Computed properties of In4SeS5 (Cm)

In4SeS5 was built from In2S3 (Cm) by replacing 16.7% of the S by Se in an ordered pattern.

Method
The geometry is from r2SCAN+D3(BJ) (500 eV cutoff) under symmetry constraints. Values from the hybrid HSE06+D3(BJ) and rVV10 follow a separate relaxation.

Computing times, on virtual CPUs of a shared AMD EPYC server
Method | k-points | One run
r2SCAN+D3(BJ) | 7×4×7 | 2.4 min on 1 CPU
rVV10 | 7×4×7 | 1.7 min on 1 CPU
r2SCAN+D3(BJ)-ATM | 7×4×7 | 2.2 min on 2 CPUs
RS-DDH | 4×2×4 | 2.1 min on 1 CPU
HSE06+D3(BJ) | 4×3×4 | 99 s on 2 CPUs
One run is the wall time to compute the 10-atom cell from scratch, at fixed geometry with those k-points, plus any analysis of its bands, orbitals and charges, which differs between methods. One run of RS-DDH leaves out the run for its permittivity. Semilocal runs correct the energies, forces and stresses of HSE06+D3(BJ) for a coarse k-mesh, and a single run's time leaves them out.

The formation energy's elemental references include the S8 molecule. HSE06+D3(BJ): In tests on layered crystals, this functional made a layer's own lattice about 1% too small, and put the layers about 3% too close. The HSE06+D3(BJ) k-mesh is coarse, which can put its gap about 0.05 eV off.

Properties
Band gap (eV): r2SCAN+D3(BJ) gives 1.23, HSE06+D3(BJ) gives 1.65, rVV10 gives 0.74
Formation energy (eV/atom): r2SCAN+D3(BJ) gives −0.794, HSE06+D3(BJ) gives −0.762, rVV10 gives −0.620
Volume per atom (Å³): r2SCAN+D3(BJ) gives 23.39, HSE06+D3(BJ) gives 22.33, rVV10 gives 24.28
Harmonic-mean electron mass (m_e): rVV10 gives 0.123

In r2SCAN+D3(BJ) the gap is nearly direct in this ordered cell; the valence edge is mainly Se p and S p; the conduction edge is mainly In s and S p.

Stability
At 0 K, r2SCAN+D3(BJ) finds it unstable, with imaginary vibration at the zone centre (down to 28i cm⁻¹). Its r2SCAN+D3(BJ) energy of mixing from In2S3 and In2Se3 in the Cm structure is +4 meV/atom.

Structure
The crystal is monoclinic (Cm). Its primitive cell in fractional coordinates:
a, b, c = 3.81, 6.723, 9.384 Å; α, β, γ = 96.22°, 101.71°, 90°
Se 0.5766 0.1976 0.1532
S 0.0677 0.6947 0.1355
S 0.9024 0.3753 0.8048
S 0.403 0.8756 0.806
S 0.7385 0.9288 0.4771
S 0.238 0.4293 0.4761
In 0.0016 0.9972 0.0031
In 0.5019 0.5023 0.0038
In 0.8033 0.619 0.6066
In 0.3036 0.1202 0.6073